Crystal record: NbPt4Se10 (C2/m)

NbPt4Se10 was derived from TaPt4Se10 (C2/m; itself made from PtSe2 by substitution) by replacing Ta by Nb.

The geometry is from r2SCAN+rVV10 (VASP, 500 eV cutoff) under symmetry constraints. Values from rev-vdW-DF2 (VASP) follow a separate relaxation.

Computing times, on virtual CPUs of a shared Intel Xeon server
Method | k-points | One run
r2SCAN+rVV10 (VASP) | 9×9×2 | not given
rev-vdW-DF2 (VASP) | 9×9×2 | not given
MVS (VASP) | 9×9×2 | not given
PBEsol+DMFT (w2dynamics) | 10×10×2 | 18 min on 16 CPUs
One run is the wall time to compute the 15-atom cell from scratch, at fixed geometry with those k-points, plus any analysis of its bands, orbitals and charges, which differs between methods. DMFT's k-points and times are for primitive cells, which can have fewer atoms, and one run covers its bands and all the iterations of its loop.

A machine-learned potential finds that this structure, once disturbed, distorts and gains at least 24 meV per atom. The density of states is a broadened average over interpolated bands, and can be 20% or more from the value at the Fermi level itself.

The crystal is monoclinic (C2/m). Its primitive cell in POSCAR format:
NbPt4Se10
1.0
6.5229 -1.8432 -0.0165
6.5229 1.8432 -0.0165
-1.1502 0 13.8704
Se Nb Pt
10 1 4
Direct
0.4653 0.4653 0.8134
0.726 0.726 0.7837
0.8604 0.8604 0.0126
0.1396 0.1396 0.9874
0.274 0.274 0.2163
0.5347 0.5347 0.1866
0.6729 0.6729 0.4214
0.9259 0.9259 0.3763
0.0741 0.0741 0.6237
0.3271 0.3271 0.5786
0.5 0.5 0
0.7007 0.7007 0.6022
0.0986 0.0986 0.8035
0.9014 0.9014 0.1965
0.2993 0.2993 0.3978

Method | Formation energy (eV/atom) | Volume per atom (Å³) | Density of states within 0.4 eV of E_F (states/eV per atom)
r2SCAN+rVV10 | −0.493 | 22.23 | 0.35
rev-vdW-DF2 | −0.406 | 21.55 | 0.43

It has no band gap in r2SCAN+rVV10, and the states at the Fermi level are mainly Nb d, Pt d and Se p. The tight-binding model GFN1-xTB has no result, as it relaxes the crystal to another structure. Dynamical mean-field theory (PBEsol+DMFT in w2dynamics; U = 3 eV and J = 0.48 eV on Nb d; a static U of 3 eV on Se p) describes the paramagnet at 600 K. Such results depend on U and J, and some true Mott insulators stay metals. The paramagnet is a Fermi liquid. It has a mass enhancement of 1.2 and no large unscreened d moment.